Relaxed structures: SrBeAsH

In SrBeAsH, a fraction x of the As atoms was replaced by Sb. Every composition used one cell of 12 atoms with 3 of these sites, and the atoms and the lattice relaxed.

SrBeAsH (P3m1), relaxed in r2SCAN-L (VASP):
{"group": "P3m1", "cell": {"a": 3.999, "c": 4.707}, "sites": [["As", "1c", "2/3", "1/3", 0.4653], ["Be", "1b", "1/3", "2/3", 0.5682], ["H", "1b", "1/3", "2/3", 0.8778], ["Sr", "1a", 0, 0, 0.0006]]}

SrBeAsH (P3m1), relaxed in HISS+SOC (our DFT code):
{"group": "P3m1", "cell": {"a": 3.982, "c": 4.709}, "sites": [["As", "1c", "2/3", "1/3", 0.534], ["Be", "1b", "1/3", "2/3", 0.4315], ["H", "1b", "1/3", "2/3", 0.1222], ["Sr", "1a", 0, 0, 0.0004]]}

Sr3Be3SbAs2H3 (R3), relaxed in PBEsol (our DFT code):
{"group": "R3", "cell": {"a": 6.999, "c": 14.124}, "sites": [["As", "3a", 0, 0, 0.1558], ["As", "3a", 0, 0, 0.4871], ["Be", "9b", 0.0186, 0.6831, 0.19], ["H", "9b", 0.0104, 0.6731, 0.2943], ["Sb", "3a", 0, 0, 0.8214], ["Sr", "9b", 0.0018, 0.3416, 0.6649]]}

Sr3Be3SbAs2H3 (R3), relaxed in r2SCAN-L (VASP):
{"group": "R3", "cell": {"a": 7.06, "c": 14.365}, "sites": [["As", "3a", 0, 0, 0.4887], ["As", "3a", 0, 0, 0.8197], ["Be", "9b", 0.0195, 0.6837, 0.5246], ["H", "9b", 0.0119, 0.6747, 0.626], ["Sb", "3a", 0, 0, 0.1549], ["Sr", "9b", 0.0024, 0.3422, 0.999]]}

Sr3Be3SbAs2H3 (R3), relaxed in HSE06 (VASP):
{"group": "R3", "cell": {"a": 7.045, "c": 14.388}, "sites": [["As", "3a", 0, 0, 0.4891], ["As", "3a", 0, 0, 0.8204], ["Be", "9b", 0.0194, 0.6838, 0.5243], ["H", "9b", 0.0114, 0.6743, 0.626], ["Sb", "3a", 0, 0, 0.1551], ["Sr", "9b", 0.0022, 0.3419, 0.9988]]}

Sr3Be3SbAs2H3 (R3), relaxed in HISS+SOC (our DFT code):
{"group": "R3", "cell": {"a": 7.032, "c": 14.376}, "sites": [["As", "3a", 0, 0, 0.1556], ["As", "3a", 0, 0, 0.4869], ["Be", "9b", 0.0193, 0.6837, 0.1913], ["H", "9b", 0.0115, 0.6745, 0.2926], ["Sb", "3a", 0, 0, 0.8217], ["Sr", "9b", 0.0023, 0.3419, 0.6654]]}

Sr3Be3Sb2AsH3 (R3), relaxed in PBEsol (our DFT code):
{"group": "R3", "cell": {"a": 7.132, "c": 14.32}, "sites": [["As", "3a", 0, 0, 0.8201], ["Be", "9b", 0.0018, 0.6865, 0.8588], ["H", "9b", 0.0026, 0.6778, 0.9615], ["Sb", "3a", 0, 0, 0.1536], ["Sb", "3a", 0, 0, 0.4881], ["Sr", "9b", 0.0082, 0.3385, 0.3298]]}

Sr3Be3Sb2AsH3 (R3), relaxed in HSE06 (VASP):
{"group": "R3", "cell": {"a": 7.182, "c": 14.594}, "sites": [["As", "3a", 0, 0, 0.4868], ["Be", "9b", 0.0019, 0.6876, 0.5263], ["H", "9b", 0.0024, 0.6791, 0.6265], ["Sb", "3a", 0, 0, 0.1552], ["Sb", "3a", 0, 0, 0.8206], ["Sr", "9b", 0.0085, 0.3384, 0.997]]}

Sr3Be3Sb2AsH3 (R3), relaxed in HISS+SOC (our DFT code):
{"group": "R3", "cell": {"a": 7.169, "c": 14.585}, "sites": [["As", "3a", 0, 0, 0.4866], ["Be", "9b", 0.0019, 0.6875, 0.5266], ["H", "9b", 0.0023, 0.6792, 0.6263], ["Sb", "3a", 0, 0, 0.1552], ["Sb", "3a", 0, 0, 0.8207], ["Sr", "9b", 0.0086, 0.3383, 0.9969]]}

SrBeSbH (P3m1), relaxed in r2SCAN-L (VASP):
{"group": "P3m1", "cell": {"a": 4.233, "c": 4.915}, "sites": [["Be", "1b", "1/3", "2/3", 0.4128], ["H", "1b", "1/3", "2/3", 0.1172], ["Sb", "1c", "2/3", "1/3", 0.541], ["Sr", "1a", 0, 0, 0.0171]]}

SrBeSbH (P3m1), relaxed in HISS+SOC (our DFT code):
{"group": "P3m1", "cell": {"a": 4.217, "c": 4.921}, "sites": [["Be", "1b", "1/3", "2/3", 0.5866], ["H", "1b", "1/3", "2/3", 0.8818], ["Sb", "1c", "2/3", "1/3", 0.4605], ["Sr", "1a", 0, 0, 0.983]]}
